Relaxed structures: Ti2Ru3Al3

Biaxial strain was applied to Ti2Ru3Al3 in the (100) plane. Positive strain is tensile. The atoms and the rest of the lattice relaxed, so that the only stress is the imposed one.

Ti2Ru3Al3 (P-4m2), -1.6% biaxial strain in the (100) plane, relaxed in PBE (VASP):
{"group": "Pmm2", "cell": {"a": 3.727, "b": 3.877, "c": 8.025}, "sites": [["Al", "1b", 0, 0.5, 0.7423], ["Al", "1c", 0.5, 0, 0.2578], ["Al", "1d", 0.5, 0.5, 0.9996], ["Ru", "1b", 0, 0.5, 0.2269], ["Ru", "1c", 0.5, 0, 0.7717], ["Ru", "1d", 0.5, 0.5, 0.5002], ["Ti", "1a", 0, 0, 0.5022], ["Ti", "1a", 0, 0, 0.9993]]}

Ti2Ru3Al3 (P-4m2), -0.8% biaxial strain in the (100) plane, relaxed in PBE (VASP):
{"group": "Pmm2", "cell": {"a": 3.758, "b": 3.833, "c": 8.09}, "sites": [["Al", "1b", 0, 0.5, 0.742], ["Al", "1c", 0.5, 0, 0.258], ["Al", "1d", 0.5, 0.5, 0.9998], ["Ru", "1b", 0, 0.5, 0.2271], ["Ru", "1c", 0.5, 0, 0.7722], ["Ru", "1d", 0.5, 0.5, 0.5001], ["Ti", "1a", 0, 0, 0.5011], ["Ti", "1a", 0, 0, 0.9997]]}

Ti2Ru3Al3 (P-4m2), +0.8% biaxial strain in the (100) plane, relaxed in PBE (VASP):
{"group": "Pmm2", "cell": {"a": 3.743, "b": 3.818, "c": 8.221}, "sites": [["Al", "1b", 0, 0.5, 0.7416], ["Al", "1c", 0.5, 0, 0.2585], ["Al", "1d", 0.5, 0.5, 0.9997], ["Ru", "1b", 0, 0.5, 0.2269], ["Ru", "1c", 0.5, 0, 0.7724], ["Ru", "1d", 0.5, 0.5, 0.5001], ["Ti", "1a", 0, 0, 0.5011], ["Ti", "1a", 0, 0, 0.9997]]}

Ti2Ru3Al3 (P-4m2), +1.6% biaxial strain in the (100) plane, relaxed in PBE (VASP):
{"group": "Pmm2", "cell": {"a": 3.698, "b": 3.849, "c": 8.286}, "sites": [["Al", "1b", 0, 0.5, 0.7414], ["Al", "1c", 0.5, 0, 0.2588], ["Al", "1d", 0.5, 0.5, 0.9994], ["Ru", "1b", 0, 0.5, 0.2265], ["Ru", "1c", 0.5, 0, 0.772], ["Ru", "1d", 0.5, 0.5, 0.5003], ["Ti", "1a", 0, 0, 0.5023], ["Ti", "1a", 0, 0, 0.9994]]}

Ti2Ru3Al3 (P-4m2), +1.6% biaxial strain in the (100) plane, other dimensions held, relaxed in PBE (VASP):
{"group": "Pmm2", "cell": {"a": 3.788, "b": 3.849, "c": 8.286}, "sites": [["Al", "1b", 0, 0.5, 0.7407], ["Al", "1c", 0.5, 0, 0.2593], ["Al", "1d", 0.5, 0.5, 0.9998], ["Ru", "1b", 0, 0.5, 0.2254], ["Ru", "1c", 0.5, 0, 0.7739], ["Ru", "1d", 0.5, 0.5, 0.5001], ["Ti", "1a", 0, 0, 0.501], ["Ti", "1a", 0, 0, 0.9997]]}
